Hexagonal Sr2AgCuAs2 from first principles

The starting structure is a calculated one from the Open Quantum Materials Database.

We optimised the atoms and lattice with plane-wave r2SCAN in our DFT code, keeping the symmetry. For comparison we relaxed it with the hybrid HSE06 (our DFT code), PBEsol (our DFT code) and the machine-learned potential SevenNet-0.

Computing times, on virtual CPUs of a shared AMD EPYC server
Method | k-points | One run
r2SCAN (our DFT code) | 10×10×5 | 75 s on 1 CPU
PBEsol (our DFT code) | 10×10×5 | 51 s on 1 CPU
MS1 (VASP) | 10×10×5 | not given
rSCAN (GPAW) | 10×10×5 | not given
r2SCAN0 (our DFT code) | 4×4×2 | 66 s on 1 CPU
HSE06 (our DFT code) | 10×10×5 | 54 s on 8 CPUs
SevenNet-0 | n/a | under 1 s on 1 CPU
One run is the wall time to compute the 6-atom cell from scratch, at fixed geometry with those k-points, plus any analysis of its bands, orbitals and charges, which differs between methods. Semilocal runs correct the energies, forces and stresses of r2SCAN0 (our DFT code) for a coarse k-mesh, and a single run's time leaves them out.

The crystal is hexagonal (P-6m2). Its primitive cell in POSCAR format:
Sr2AgCuAs2
1.0
4.4072 0 0
-2.2036 3.8167 0
0 0 8.4619
Cu As Sr Ag
1 2 2 1
Direct
0.3333 0.6667 0
0.3333 0.6667 0.5
0.6667 0.3333 0
0 0 0.2474
0 0 0.7526
0.6667 0.3333 0.5

Property | r2SCAN | HSE06 | PBEsol | SevenNet-0
Band gap (eV) | 0.21 | 0.54 | 0.00 | n/a
Formation energy (eV/atom) | −0.914 | −0.900 | −0.784 | −0.783
Volume per atom (Å³) | 23.72 | 23.92 | 22.97 | 24.31
Bulk modulus (GPa) | n/a | n/a | 59 | 52
Harmonic-mean electron mass (m_e) | n/a | 0.060 | n/a | n/a
Harmonic-mean hole mass (m_e) | n/a | 0.09 | n/a | n/a
Shear modulus (GPa) | n/a | n/a | 38 | 21
Debye temperature from elasticity (K) | n/a | n/a | 293 | 221

The r2SCAN gap is so narrow that the bands may be crossed or inverted. r2SCAN0 typically makes a semiconductor's gap 0.7 eV too wide. The hybrid r2SCAN0 in our DFT code disagrees on the band gap, giving 1.54 eV. r2SCAN+SOC in our DFT code has no result, as its electronic state failed the program's own checks.

At 0 K, r2SCAN finds no imaginary vibration at the zone centre.